Relaxed structures: MgAl2O4

In MgAl2O4, one Mg atom in 6 was replaced by Ti, Mn or Sn. All runs used one cell of 42 atoms, in which the atoms and the lattice relaxed.

Ti substituting for Mg in MgAl2O4 (Cmcm), 1 in 6, spin-polarized, relaxed in HSE06:
{"group": "Amm2", "cell": {"a": 9.379, "b": 8.342, "c": 9.198}, "sites": [["Al", "4c", 0.1771, 0, 0.6999], ["Al", "4c", 0.3236, 0, 0.9679], ["Al", "8f", 0.1783, 0.1662, 0.1983], ["Al", "8f", 0.3239, 0.1669, 0.4679], ["Mg", "2b", 0.5, 0, 0.2229], ["Mg", "4d", 0, 0.1662, 0.9444], ["Mg", "4e", 0.5, 0.1667, 0.7226], ["O", "2a", 0, 0, 0.7868], ["O", "2b", 0.5, 0, 0.8812], ["O", "4c", 0.1408, 0, 0.0633], ["O", "4c", 0.2527, 0, 0.3311], ["O", "4c", 0.3599, 0, 0.6027], ["O", "4d", 0, 0.1705, 0.2809], ["O", "4e", 0.5, 0.1669, 0.3816], ["O", "8f", 0.1424, 0.1684, 0.5647], ["O", "8f", 0.2506, 0.1668, 0.8334], ["O", "8f", 0.3608, 0.1665, 0.1027], ["Ti", "2a", 0, 0, 0.4521]]}

Ti substituting for Mg in MgAl2O4 (Cmcm), 1 in 6, spin-polarized, relaxed in PBEsol:
{"group": "Amm2", "cell": {"a": 9.394, "b": 8.373, "c": 9.231}, "sites": [["Al", "4c", 0.1759, 0, 0.6994], ["Al", "4c", 0.3234, 0, 0.9676], ["Al", "8f", 0.1783, 0.1661, 0.1986], ["Al", "8f", 0.3237, 0.1668, 0.4677], ["Mg", "2b", 0.5, 0, 0.2227], ["Mg", "4d", 0, 0.1665, 0.9451], ["Mg", "4e", 0.5, 0.1667, 0.7223], ["O", "2a", 0, 0, 0.7882], ["O", "2b", 0.5, 0, 0.8809], ["O", "4c", 0.1404, 0, 0.0633], ["O", "4c", 0.2534, 0, 0.3307], ["O", "4c", 0.3597, 0, 0.603], ["O", "4d", 0, 0.1688, 0.2828], ["O", "4e", 0.5, 0.167, 0.3814], ["O", "8f", 0.1411, 0.1685, 0.5639], ["O", "8f", 0.2502, 0.1669, 0.8332], ["O", "8f", 0.3608, 0.1668, 0.1028], ["Ti", "2a", 0, 0, 0.4525]]}

Ti substituting for Mg in MgAl2O4 (Cmcm), 1 in 6, spin-polarized, relaxed in r2SCAN:
{"group": "Amm2", "cell": {"a": 9.391, "b": 8.352, "c": 9.21}, "sites": [["Al", "4c", 0.1766, 0, 0.6999], ["Al", "4c", 0.3237, 0, 0.9678], ["Al", "8f", 0.1783, 0.1662, 0.1984], ["Al", "8f", 0.324, 0.1669, 0.4678], ["Mg", "2b", 0.5, 0, 0.2225], ["Mg", "4d", 0, 0.1663, 0.9449], ["Mg", "4e", 0.5, 0.1667, 0.7223], ["O", "2a", 0, 0, 0.7873], ["O", "2b", 0.5, 0, 0.881], ["O", "4c", 0.1408, 0, 0.0635], ["O", "4c", 0.2527, 0, 0.331], ["O", "4c", 0.3599, 0, 0.6027], ["O", "4d", 0, 0.1703, 0.2811], ["O", "4e", 0.5, 0.1668, 0.3814], ["O", "8f", 0.1422, 0.1686, 0.5647], ["O", "8f", 0.2506, 0.1668, 0.8334], ["O", "8f", 0.3609, 0.1666, 0.1026], ["Ti", "2a", 0, 0, 0.4523]]}

Ti substituting for Mg in MgAl2O4 (Cmcm), 1 in 6, spin-polarized, relaxed in r2SCAN+rVV10:
{"group": "Amm2", "cell": {"a": 9.372, "b": 8.337, "c": 9.193}, "sites": [["Al", "4c", 0.1766, 0, 0.6999], ["Al", "4c", 0.3237, 0, 0.9677], ["Al", "8f", 0.1783, 0.1662, 0.1985], ["Al", "8f", 0.324, 0.1669, 0.4678], ["Mg", "2b", 0.5, 0, 0.2222], ["Mg", "4d", 0, 0.1663, 0.9453], ["Mg", "4e", 0.5, 0.1667, 0.722], ["O", "2a", 0, 0, 0.7875], ["O", "2b", 0.5, 0, 0.8809], ["O", "4c", 0.1406, 0, 0.0633], ["O", "4c", 0.2527, 0, 0.3311], ["O", "4c", 0.3601, 0, 0.6028], ["O", "4d", 0, 0.1704, 0.2812], ["O", "4e", 0.5, 0.1668, 0.3813], ["O", "8f", 0.1421, 0.1687, 0.5645], ["O", "8f", 0.2506, 0.1668, 0.8334], ["O", "8f", 0.3611, 0.1665, 0.1028], ["Ti", "2a", 0, 0, 0.4523]]}

Mn substituting for Mg in MgAl2O4 (Cmcm), 1 in 6, spin-polarized, relaxed in HSE06:
{"group": "Amm2", "cell": {"a": 9.385, "b": 8.343, "c": 9.181}, "sites": [["Al", "4c", 0.1775, 0, 0.6991], ["Al", "4c", 0.3235, 0, 0.968], ["Al", "8f", 0.1784, 0.1663, 0.1986], ["Al", "8f", 0.3238, 0.1671, 0.4683], ["Mg", "2b", 0.5, 0, 0.2226], ["Mg", "4d", 0, 0.166, 0.9443], ["Mg", "4e", 0.5, 0.1667, 0.7229], ["Mn", "2a", 0, 0, 0.4457], ["O", "2a", 0, 0, 0.7846], ["O", "2b", 0.5, 0, 0.8815], ["O", "4c", 0.1407, 0, 0.0634], ["O", "4c", 0.2512, 0, 0.3327], ["O", "4c", 0.3602, 0, 0.6031], ["O", "4d", 0, 0.1707, 0.2807], ["O", "4e", 0.5, 0.1667, 0.3819], ["O", "8f", 0.1427, 0.1687, 0.5646], ["O", "8f", 0.2507, 0.1666, 0.8336], ["O", "8f", 0.3609, 0.1662, 0.1033]]}

Mn substituting for Mg in MgAl2O4 (Cmcm), 1 in 6, spin-polarized, relaxed in PBEsol:
{"group": "Amm2", "cell": {"a": 9.407, "b": 8.371, "c": 9.212}, "sites": [["Al", "4c", 0.1767, 0, 0.6987], ["Al", "4c", 0.3234, 0, 0.9677], ["Al", "8f", 0.1784, 0.1661, 0.1989], ["Al", "8f", 0.3238, 0.167, 0.4681], ["Mg", "2b", 0.5, 0, 0.2224], ["Mg", "4d", 0, 0.1667, 0.9449], ["Mg", "4e", 0.5, 0.1667, 0.7226], ["Mn", "2a", 0, 0, 0.4455], ["O", "2a", 0, 0, 0.7852], ["O", "2b", 0.5, 0, 0.8814], ["O", "4c", 0.1404, 0, 0.0632], ["O", "4c", 0.2517, 0, 0.3326], ["O", "4c", 0.3603, 0, 0.6035], ["O", "4d", 0, 0.1698, 0.2815], ["O", "4e", 0.5, 0.1667, 0.3817], ["O", "8f", 0.142, 0.1687, 0.564], ["O", "8f", 0.2505, 0.1668, 0.8335], ["O", "8f", 0.3611, 0.1662, 0.1036]]}

Mn substituting for Mg in MgAl2O4 (Cmcm), 1 in 6, spin-polarized, relaxed in r2SCAN:
{"group": "Amm2", "cell": {"a": 9.397, "b": 8.351, "c": 9.192}, "sites": [["Al", "4c", 0.1772, 0, 0.6991], ["Al", "4c", 0.3236, 0, 0.9678], ["Al", "8f", 0.1783, 0.1662, 0.1988], ["Al", "8f", 0.3239, 0.1671, 0.4682], ["Mg", "2b", 0.5, 0, 0.2223], ["Mg", "4d", 0, 0.1662, 0.9448], ["Mg", "4e", 0.5, 0.1667, 0.7225], ["Mn", "2a", 0, 0, 0.4459], ["O", "2a", 0, 0, 0.7849], ["O", "2b", 0.5, 0, 0.8813], ["O", "4c", 0.1406, 0, 0.0635], ["O", "4c", 0.2513, 0, 0.3326], ["O", "4c", 0.3602, 0, 0.603], ["O", "4d", 0, 0.1705, 0.281], ["O", "4e", 0.5, 0.1667, 0.3817], ["O", "8f", 0.1426, 0.1688, 0.5647], ["O", "8f", 0.2506, 0.1667, 0.8336], ["O", "8f", 0.361, 0.1662, 0.1032]]}

Mn substituting for Mg in MgAl2O4 (Cmcm), 1 in 6, spin-polarized, relaxed in r2SCAN+rVV10:
{"group": "Amm2", "cell": {"a": 9.379, "b": 8.336, "c": 9.175}, "sites": [["Al", "4c", 0.1772, 0, 0.6991], ["Al", "4c", 0.3236, 0, 0.9677], ["Al", "8f", 0.1783, 0.1662, 0.1989], ["Al", "8f", 0.3239, 0.1671, 0.4681], ["Mg", "2b", 0.5, 0, 0.222], ["Mg", "4d", 0, 0.1662, 0.9451], ["Mg", "4e", 0.5, 0.1667, 0.7222], ["Mn", "2a", 0, 0, 0.4461], ["O", "2a", 0, 0, 0.785], ["O", "2b", 0.5, 0, 0.8813], ["O", "4c", 0.1404, 0, 0.0633], ["O", "4c", 0.2513, 0, 0.3327], ["O", "4c", 0.3604, 0, 0.6032], ["O", "4d", 0, 0.1706, 0.281], ["O", "4e", 0.5, 0.1667, 0.3816], ["O", "8f", 0.1424, 0.1688, 0.5645], ["O", "8f", 0.2506, 0.1667, 0.8336], ["O", "8f", 0.3611, 0.1662, 0.1034]]}

Sn substituting for Mg in MgAl2O4 (Cmcm), 1 in 6, relaxed in HSE06:
{"group": "Amm2", "cell": {"a": 9.497, "b": 8.454, "c": 9.255}, "sites": [["Al", "4c", 0.1784, 0, 0.698], ["Al", "4c", 0.3252, 0, 0.9679], ["Al", "8f", 0.1843, 0.1657, 0.1974], ["Al", "8f", 0.3273, 0.1696, 0.4712], ["Mg", "2b", 0.5, 0, 0.2224], ["Mg", "4d", 0, 0.1621, 0.9458], ["Mg", "4e", 0.5, 0.1668, 0.7258], ["O", "2a", 0, 0, 0.7841], ["O", "2b", 0.5, 0, 0.8809], ["O", "4c", 0.1433, 0, 0.0635], ["O", "4c", 0.2507, 0, 0.3313], ["O", "4c", 0.3613, 0, 0.6024], ["O", "4d", 0, 0.1798, 0.2692], ["O", "4e", 0.5, 0.1661, 0.3827], ["O", "8f", 0.1536, 0.1762, 0.5689], ["O", "8f", 0.2536, 0.1667, 0.8346], ["O", "8f", 0.3648, 0.163, 0.1039], ["Sn", "2a", 0, 0, 0.4353]]}

Sn substituting for Mg in MgAl2O4 (Cmcm), 1 in 6, relaxed in PBEsol:
{"group": "Amm2", "cell": {"a": 9.515, "b": 8.484, "c": 9.288}, "sites": [["Al", "4c", 0.1785, 0, 0.6986], ["Al", "4c", 0.3253, 0, 0.9681], ["Al", "8f", 0.1838, 0.1657, 0.1977], ["Al", "8f", 0.3272, 0.1693, 0.4709], ["Mg", "2b", 0.5, 0, 0.2225], ["Mg", "4d", 0, 0.1626, 0.9457], ["Mg", "4e", 0.5, 0.1668, 0.7254], ["O", "2a", 0, 0, 0.7841], ["O", "2b", 0.5, 0, 0.8809], ["O", "4c", 0.1429, 0, 0.0632], ["O", "4c", 0.2515, 0, 0.3314], ["O", "4c", 0.3615, 0, 0.603], ["O", "4d", 0, 0.181, 0.2688], ["O", "4e", 0.5, 0.1662, 0.3824], ["O", "8f", 0.1527, 0.1757, 0.5682], ["O", "8f", 0.2534, 0.1666, 0.8345], ["O", "8f", 0.3648, 0.1632, 0.1043], ["Sn", "2a", 0, 0, 0.437]]}

Sn substituting for Mg in MgAl2O4 (Cmcm), 1 in 6, relaxed in r2SCAN:
{"group": "Amm2", "cell": {"a": 9.511, "b": 8.462, "c": 9.267}, "sites": [["Al", "4c", 0.1783, 0, 0.6983], ["Al", "4c", 0.3254, 0, 0.9679], ["Al", "8f", 0.1841, 0.1657, 0.1975], ["Al", "8f", 0.3274, 0.1695, 0.471], ["Mg", "2b", 0.5, 0, 0.2222], ["Mg", "4d", 0, 0.1623, 0.9462], ["Mg", "4e", 0.5, 0.1668, 0.7254], ["O", "2a", 0, 0, 0.7842], ["O", "2b", 0.5, 0, 0.8808], ["O", "4c", 0.1432, 0, 0.0636], ["O", "4c", 0.2511, 0, 0.3313], ["O", "4c", 0.3614, 0, 0.6024], ["O", "4d", 0, 0.1801, 0.2691], ["O", "4e", 0.5, 0.1661, 0.3825], ["O", "8f", 0.1535, 0.1761, 0.5689], ["O", "8f", 0.2536, 0.1667, 0.8346], ["O", "8f", 0.3648, 0.163, 0.1039], ["Sn", "2a", 0, 0, 0.4359]]}

Sn substituting for Mg in MgAl2O4 (Cmcm), 1 in 6, relaxed in r2SCAN+rVV10:
{"group": "Amm2", "cell": {"a": 9.491, "b": 8.447, "c": 9.25}, "sites": [["Al", "4c", 0.1782, 0, 0.6984], ["Al", "4c", 0.3254, 0, 0.9678], ["Al", "8f", 0.1841, 0.1657, 0.1977], ["Al", "8f", 0.3274, 0.1695, 0.4709], ["Mg", "2b", 0.5, 0, 0.222], ["Mg", "4d", 0, 0.1624, 0.9466], ["Mg", "4e", 0.5, 0.1668, 0.725], ["O", "2a", 0, 0, 0.7844], ["O", "2b", 0.5, 0, 0.8807], ["O", "4c", 0.1431, 0, 0.0635], ["O", "4c", 0.2512, 0, 0.3314], ["O", "4c", 0.3615, 0, 0.6026], ["O", "4d", 0, 0.1803, 0.269], ["O", "4e", 0.5, 0.1661, 0.3824], ["O", "8f", 0.1533, 0.1762, 0.5686], ["O", "8f", 0.2535, 0.1667, 0.8346], ["O", "8f", 0.365, 0.1631, 0.104], ["Sn", "2a", 0, 0, 0.4363]]}
